Relaxed structures: HfMoC

One point defect at a time was put into HfMoC: Mo vacancy; Hf vacancy. The perfect cell has 27 atoms. Its lattice was held, and the atoms relaxed.

A neutral Mo vacancy in HfMoC (P3m1), 27-atom cell, relaxed in PBE (VASP):
{"group": "R3m", "cell": {"a": 9.403, "c": 15.014}, "sites": [["C", "9b", 0.1004, 0.5502, 0.5595], ["C", "9b", 0.1097, 0.5549, 0.2279], ["C", "9b", 0.1109, 0.2218, 0.2268], ["Hf", "9b", 0.2183, 0.1092, 0.1328], ["Hf", "9b", 0.2197, 0.1099, 0.808], ["Hf", "9b", 0.221, 0.1105, 0.4701], ["Mo", "3a", 0, 0, 0.3058], ["Mo", "3a", 0, 0, 0.6359], ["Mo", "18c", 0.0069, 0.3351, 0.9688]]}

A neutral Hf vacancy in HfMoC (P3m1), 27-atom cell, relaxed in PBE (VASP):
{"group": "R3m", "cell": {"a": 9.403, "c": 15.014}, "sites": [["C", "9b", 0.2172, 0.4345, 0.1214], ["C", "9b", 0.2193, 0.4385, 0.7788], ["C", "9b", 0.2201, 0.4403, 0.4481], ["Hf", "3a", 0, 0, 0.0228], ["Hf", "3a", 0, 0, 0.6938], ["Hf", "18c", 0.007, 0.3396, 0.0258], ["Mo", "9b", 0.1043, 0.2086, 0.1917], ["Mo", "9b", 0.1067, 0.2133, 0.5258], ["Mo", "9b", 0.111, 0.222, 0.8576]]}
